Crystal record: Mg2Au4AlGa (P-6m2)

This crystal was derived from MgAu2Ga (P63/mmc) by making a 2 + 2 superlattice of Ga and Al (0001) planes.

The geometry is from r2SCAN (VASP, 450 eV cutoff) under symmetry constraints. Values from the machine-learned potential PET-OMAD-S follow a separate relaxation.

Computing times, on virtual CPUs of a shared Intel Xeon server
Method | k-points | One run
r2SCAN (VASP) | 9×9×2 | not given
r2SCAN (GPAW) | 9×9×2 | 4.8 min on 8 CPUs
PET-OMAD-S | n/a | under 1 s on 1 CPU
One run is the wall time to compute the 16-atom cell from scratch, at fixed geometry with those k-points, plus any analysis of its bands, orbitals and charges, which differs between methods.

The density of states is a broadened average over interpolated bands, and can be 20% or more from the value at the Fermi level itself. The k-mesh alone can make changes of about 3% in the density of states, so its trend here is hardly resolved.

The crystal is hexagonal (P-6m2). Its primitive cell in POSCAR format:
Mg2Au4AlGa
1.0
4.3756 0 0
-2.1878 3.7894 0
0 0 17.3095
Mg Al Ga Au
4 2 2 8
Direct
0.3333 0.6667 0.3744
0.3333 0.6667 0.8756
0.6667 0.3333 0.125
0.6667 0.3333 0.625
0 0 0.0004
0 0 0.2496
0 0 0.4994
0 0 0.7506
0.6667 0.3333 0.4539
0.6667 0.3333 0.9577
0.3333 0.6667 0.0436
0.3333 0.6667 0.5447
0.3333 0.6667 0.2064
0.3333 0.6667 0.7053
0.6667 0.3333 0.2923
0.6667 0.3333 0.7961

Method | Formation energy (eV/atom) | Volume per atom (Å³) | Bulk modulus (GPa) | Density of states within 0.4 eV of E_F (states/eV per atom)
r2SCAN | −0.497 | 17.94 | n/a | 0.21
PET-OMAD-S | −0.485 | 17.70 | 103 | n/a

It has no band gap in r2SCAN, and the states at the Fermi level are mainly Au d and Au p.

At 0 K, PET-OMAD-S finds no imaginary vibration in a supercell of 64 atoms.